Relaxed structures: Mg2Si

Biaxial strain was applied to Mg2Si in the (110) plane. Positive strain is tensile. The atoms and the rest of the lattice relaxed, so that the only stress is the imposed one.

Mg2Si (Fm-3m), +1% biaxial strain in the (110) plane, relaxed in WC (GPAW):
{"group": "Immm", "cell": {"a": 4.457, "b": 4.521, "c": 6.393}, "sites": [["Mg", "4j", 0, 0.5, 0.2494], ["Si", "2a", 0, 0, 0]]}

Mg2Si (Fm-3m), +2% biaxial strain in the (110) plane, relaxed in r2SCAN (VASP):
{"group": "Immm", "cell": {"a": 4.441, "b": 4.564, "c": 6.454}, "sites": [["Mg", "4j", 0, 0.5, 0.2492], ["Si", "2a", 0, 0, 0]]}

Mg2Si (Fm-3m), +2% biaxial strain in the (110) plane, relaxed in PBEsol (Quantum ESPRESSO):
{"group": "Immm", "cell": {"a": 4.434, "b": 4.561, "c": 6.45}, "sites": [["Mg", "4j", 0, 0.5, 0.2488], ["Si", "2a", 0, 0, 0]]}

Mg2Si (Fm-3m), +2% biaxial strain in the (110) plane, relaxed in WC (GPAW):
{"group": "Immm", "cell": {"a": 4.438, "b": 4.566, "c": 6.457}, "sites": [["Mg", "4j", 0, 0.5, 0.2489], ["Si", "2a", 0, 0, 0]]}

Mg2Si (Fm-3m), +3% biaxial strain in the (110) plane, relaxed in r2SCAN (VASP):
{"group": "Immm", "cell": {"a": 4.425, "b": 4.609, "c": 6.518}, "sites": [["Mg", "4j", 0, 0.5, 0.2489], ["Si", "2a", 0, 0, 0]]}

Mg2Si (Fm-3m), +3% biaxial strain in the (110) plane, relaxed in PBEsol (Quantum ESPRESSO):
{"group": "Immm", "cell": {"a": 4.414, "b": 4.606, "c": 6.514}, "sites": [["Mg", "4j", 0, 0.5, 0.2482], ["Si", "2a", 0, 0, 0]]}

Mg2Si (Fm-3m), +3% biaxial strain in the (110) plane, relaxed in WC (GPAW):
{"group": "Immm", "cell": {"a": 4.419, "b": 4.61, "c": 6.52}, "sites": [["Mg", "4j", 0, 0.5, 0.2483], ["Si", "2a", 0, 0, 0]]}

Mg2Si (Fm-3m), +3% biaxial strain in the (110) plane, other dimensions held, relaxed in r2SCAN (VASP):
{"group": "Immm", "cell": {"a": 4.474, "b": 4.609, "c": 6.518}, "sites": [["Mg", "4j", 0, 0.5, 0.2494], ["Si", "2a", 0, 0, 0]]}

Mg2Si (Fm-3m), +3% biaxial strain in the (110) plane, other dimensions held, relaxed in PBEsol (Quantum ESPRESSO):
{"group": "Immm", "cell": {"a": 4.472, "b": 4.606, "c": 6.514}, "sites": [["Mg", "4j", 0, 0.5, 0.2491], ["Si", "2a", 0, 0, 0]]}

Mg2Si (Fm-3m), +3% biaxial strain in the (110) plane, other dimensions held, relaxed in WC (GPAW):
{"group": "Immm", "cell": {"a": 4.476, "b": 4.61, "c": 6.52}, "sites": [["Mg", "4j", 0, 0.5, 0.2491], ["Si", "2a", 0, 0, 0]]}
